Cubic CaPbScIn from first principles

CaPbScIn was derived from CaMgScIn (F-43m) by replacing Mg by Pb.

How was it computed?
Structure relaxed by r2SCAN in our DFT code. Relaxed separately: the hybrid HSE06 (our DFT code), PBEsol (VASP) and the machine-learned potential PET-OMAD-S.

Computing times, on virtual CPUs of a shared AMD EPYC server
Method | k-points | One run
r2SCAN (our DFT code) | 8×8×8 | 25 s on 1 CPU
r2SCAN (GPAW) | 8×8×8 | not given
PBEsol (VASP) | 8×8×8 | not given
MS2 (VASP) | 8×8×8 | not given
HSE06 (our DFT code) | 7×7×7 | 30 s on 4 CPUs
PET-OMAD-S | n/a | under 1 s on 1 CPU
One run is the wall time to compute the 4-atom cell from scratch, at fixed geometry with those k-points, plus any analysis of its bands, orbitals and charges, which differs between methods.

A machine-learned potential finds that this structure, once disturbed, distorts and gains at least 17 meV per atom. The Fermi velocity is from interpolated bands, which at times puts it 10 to 20% too low. HSE06 tends to make a metal's bands too wide and its moments too large, so a GGA is often nearer to measurement. The density of states is a broadened average over interpolated bands, and can be 20% or more from the value at the Fermi level itself.

Where are the atoms?
The crystal is cubic (F-43m). Its primitive cell in extended XYZ format, in Å:
4
Lattice="0 3.7406 3.7406 3.7406 0 3.7406 3.7406 3.7406 0" pbc="T T T"
Pb 5.611 5.611 5.611
Ca 0 0 0
Sc 3.741 3.741 3.741
In 1.87 1.87 1.87

What is known of its stability?
At 0 K, r2SCAN finds no imaginary vibration at the zone centre.

What does the calculation predict?
Property | r2SCAN | HSE06 | PBEsol | PET-OMAD-S
Formation energy (eV/atom) | −0.459 | −0.385 | −0.404 | −0.421
Volume per atom (Å³) | 26.17 | 26.43 | 25.31 | 25.12
Bulk modulus (GPa) | n/a | 49 | 50 | 48
Density of states at E_F (states/eV per atom) | 0.66 | 0.53 | 0.74 | n/a
Shear modulus (GPa) | n/a | n/a | n/a | 10
Highest phonon at Γ (cm⁻¹) | 177 | 176 | 181 | 178
Mean Fermi velocity (10⁵ m/s) | 5.6 | 7.6 | 4.8 | n/a

It has no band gap in r2SCAN. It has none in HSE06 either.